Computed properties of La2CoAlO6 (P4/mmm)

This crystal was built from La2FeAlO6 (P4/mmm; itself made from LaAlO3 by substitution) by replacing Fe by Co.

Method
We optimised the atoms and lattice with plane-wave PBEsol in VASP, keeping the symmetry. For comparison we relaxed it with the machine-learned potential CHGNet 0.3.0.

Computing times, on virtual CPUs of a shared server
Method | k-points | One run
PBEsol (VASP) | 9×9×4 | 3.8 min on 4 CPUs
CHGNet 0.3.0 | n/a | under 1 s on 1 CPU
One run is the wall time to compute the 10-atom cell from scratch, at fixed geometry with those k-points, plus any analysis of its bands, orbitals and charges, which differs between methods.

A machine-learned potential finds that this structure, once disturbed, distorts and gains at least 22 meV per atom. PBEsol often misses the gap of magnetic compounds like this one. The density of states is a broadened average over interpolated bands, and can be 20% or more from the value at the Fermi level itself. The spins were started parallel, and another order may lie lower.

Structure
The crystal is tetragonal, P4/mmm (No. 123), with a = 3.773 Å, c = 7.540 Å. Its sites are O 2g (0, 0, 0.250), 2f (0, 1/2, 0), 2e (0, 1/2, 1/2); Al 1b (0, 0, 1/2); Co 1a (0, 0, 0); La 2h (1/2, 1/2, 0.246).

Stability
At 0 K, CHGNet 0.3.0 finds it unstable, with imaginary vibration in a supercell of 40 atoms (down to 185i cm⁻¹).

Properties
Property | PBEsol | CHGNet 0.3.0
Formation energy (eV/atom) | −2.892 | n/a
Spin moment per atom (μB) | 0.11 | n/a
Volume per atom (Å³) | 10.73 | 11.29
Bulk modulus (GPa) | n/a | 144
Density of states at E_F (states/eV per atom) | 0.34 | n/a

It has no band gap in PBEsol, and the states at the Fermi level are mainly Co d.